Relaxed structures: W3MoS2Te6

The amount of Cl in W3MoS2Te6 was varied, by putting it in place of one Te atom (site 1 of 6) in cells of 24 and 12 atoms. In each cell the atoms and the lattice relaxed.

W3MoS2Te6 (Pm), relaxed in r2SCAN+D3(BJ) (VASP):
{"group": "Pm", "cell": {"a": 6.257, "b": 3.385, "c": 13.769, "beta": 90.04}, "sites": [["Mo", "1a", 0.9802, 0, 0.01], ["S", "1a", 0.243, 0, 0.8812], ["S", "1b", 0.759, 0.5, 0.3804], ["Te", "1a", 0.2705, 0, 0.392], ["Te", "1a", 0.5903, 0, 0.1121], ["Te", "1a", 0.9214, 0, 0.655], ["Te", "1b", 0.0793, 0.5, 0.1539], ["Te", "1b", 0.4093, 0.5, 0.6119], ["Te", "1b", 0.7278, 0.5, 0.892], ["W", "1a", 0.6646, 0, 0.4959], ["W", "1b", 0.0187, 0.5, 0.5101], ["W", "1b", 0.336, 0.5, 0.9962]]}

W3MoS2Te6 (Pm), relaxed in rev-vdW-DF2 (VASP):
{"group": "Pm", "cell": {"a": 6.281, "b": 3.375, "c": 13.753, "beta": 90.01}, "sites": [["Mo", "1a", 0.9804, 0, 0.0098], ["S", "1a", 0.2419, 0, 0.8794], ["S", "1b", 0.7597, 0.5, 0.3786], ["Te", "1a", 0.2719, 0, 0.3908], ["Te", "1a", 0.5918, 0, 0.1132], ["Te", "1a", 0.92, 0, 0.657], ["Te", "1b", 0.0801, 0.5, 0.1557], ["Te", "1b", 0.4079, 0.5, 0.6132], ["Te", "1b", 0.7273, 0.5, 0.891], ["W", "1a", 0.6649, 0, 0.4958], ["W", "1b", 0.0185, 0.5, 0.5101], ["W", "1b", 0.3355, 0.5, 0.9959]]}

W3MoS2Te6 (Pm), relaxed in LDA (GPAW):
{"group": "Pm", "cell": {"a": 6.209, "b": 3.296, "c": 13.443, "beta": 90.02}, "sites": [["Mo", "1a", 0.9801, 0, 0.9906], ["S", "1a", 0.2422, 0, 0.1216], ["S", "1b", 0.7593, 0.5, 0.6223], ["Te", "1a", 0.2728, 0, 0.61], ["Te", "1a", 0.5953, 0, 0.886], ["Te", "1a", 0.9183, 0, 0.342], ["Te", "1b", 0.0816, 0.5, 0.8434], ["Te", "1b", 0.4044, 0.5, 0.3858], ["Te", "1b", 0.7269, 0.5, 0.1097], ["W", "1a", 0.6628, 0, 0.5039], ["W", "1b", 0.0186, 0.5, 0.4903], ["W", "1b", 0.3378, 0.5, 0.0039]]}

Cl substituting for Te (site 1 of 6) in W3MoS2Te6 (Pm), 8.33% Cl, relaxed in r2SCAN+D3(BJ) (VASP):
24
Lattice="0 -6.7749 0 6.2091 -3.3874 0.0356 0.0723 -3.3874 13.7179" pbc="T T T"
Mo 6.085 -6.62 0.108
Mo 6.085 -3.542 0.108
Te 3.667 -6.721 1.564
Te 3.667 -3.442 1.564
Te 0.425 -5.081 1.978
Te 0.575 -1.694 2.118
S 4.745 -8.469 5.267
S 4.739 -5.081 5.252
Te 1.702 -6.765 5.399
Te 1.702 -3.398 5.399
W 4.145 -10.168 6.849
W 4.145 -6.769 6.849
W 0.141 -8.469 7.013
W 0.132 -5.081 7.047
Te 2.551 -8.469 8.437
Te 2.563 -5.081 8.451
Te 5.722 -10.179 9.06
Te 5.722 -6.759 9.06
S 1.613 -10.203 12.034
S 1.613 -6.734 12.034
Te 4.611 -8.469 12.16
Cl 4.717 -11.856 12.526
W 2.117 -8.469 13.575
W 2.21 -5.081 13.675

Cl substituting for Te (site 1 of 6) in W3MoS2Te6 (Pm), 8.33% Cl, relaxed in rev-vdW-DF2 (VASP):
24
Lattice="0 -6.7648 0 6.224 -3.3824 0.0357 0.0727 -3.3824 13.7125" pbc="T T T"
Mo 6.099 -6.615 0.108
Mo 6.099 -3.532 0.108
Te 3.681 -6.712 1.577
Te 3.681 -3.435 1.577
Te 0.433 -5.074 2.004
Te 0.584 -1.691 2.136
S 4.76 -8.456 5.242
S 4.754 -5.074 5.223
Te 1.711 -6.754 5.38
Te 1.711 -3.393 5.38
W 4.155 -10.155 6.841
W 4.155 -6.757 6.841
W 0.141 -8.456 7.006
W 0.131 -5.074 7.044
Te 2.551 -8.456 8.447
Te 2.565 -5.074 8.462
Te 5.727 -10.165 9.08
Te 5.727 -6.747 9.08
S 1.61 -10.188 12.009
S 1.61 -6.724 12.009
Te 4.621 -8.456 12.145
Cl 4.722 -11.838 12.532
W 2.123 -8.456 13.568
W 2.222 -5.074 13.663

Cl substituting for Te (site 1 of 6) in W3MoS2Te6 (Pm), 16.7% Cl, relaxed in r2SCAN+D3(BJ) (VASP):
12
Lattice="0 -3.361 0 -6.1888 0 -0.085 -0.1794 0 -13.6206" pbc="T T T"
Mo -0.246 0 -13.601
Te -2.678 0 -12.114
Te -5.836 -1.681 -11.703
S -1.617 -1.681 -8.449
Te -4.657 0 -8.333
W -2.238 0 -6.859
W -6.236 -1.681 -6.703
Te -3.833 -1.681 -5.27
Te -0.699 0 -4.625
S -4.568 0 -1.792
Cl -1.545 -1.681 -1.379
W -4.039 -1.681 -0.172

Cl substituting for Te (site 1 of 6) in W3MoS2Te6 (Pm), 16.7% Cl, relaxed in rev-vdW-DF2 (VASP):
12
Lattice="0 -3.3481 0 -6.2081 0 -0.0881 -0.1866 0 -13.6278" pbc="T T T"
Mo -0.261 0 -13.611
Te -2.686 0 -12.104
Te -5.85 -1.674 -11.693
S -1.619 -1.674 -8.479
Te -4.666 0 -8.361
W -2.247 0 -6.869
W -6.259 -1.674 -6.713
Te -3.856 -1.674 -5.26
Te -0.715 0 -4.606
S -4.591 0 -1.815
Cl -1.56 -1.674 -1.37
W -4.041 -1.674 -0.18

Cl substituting for Te (site 1 of 6) in W3MoS2Te6 (Pm), 16.7% Cl, relaxed in LDA (GPAW):
12
Lattice="0 -3.2684 0 -6.1283 0 -0.0789 -0.1678 0 -13.3598" pbc="T T T"
Mo -0.267 0 -13.357
Te -2.627 0 -11.856
Te -5.753 -1.634 -11.463
S -1.581 -1.634 -8.315
Te -4.581 0 -8.2
W -2.209 0 -6.724
W -6.153 -1.634 -6.573
Te -3.801 -1.634 -5.132
Te -0.693 0 -4.503
S -4.557 0 -1.79
Cl -1.562 -1.634 -1.329
W -3.979 -1.634 -0.18
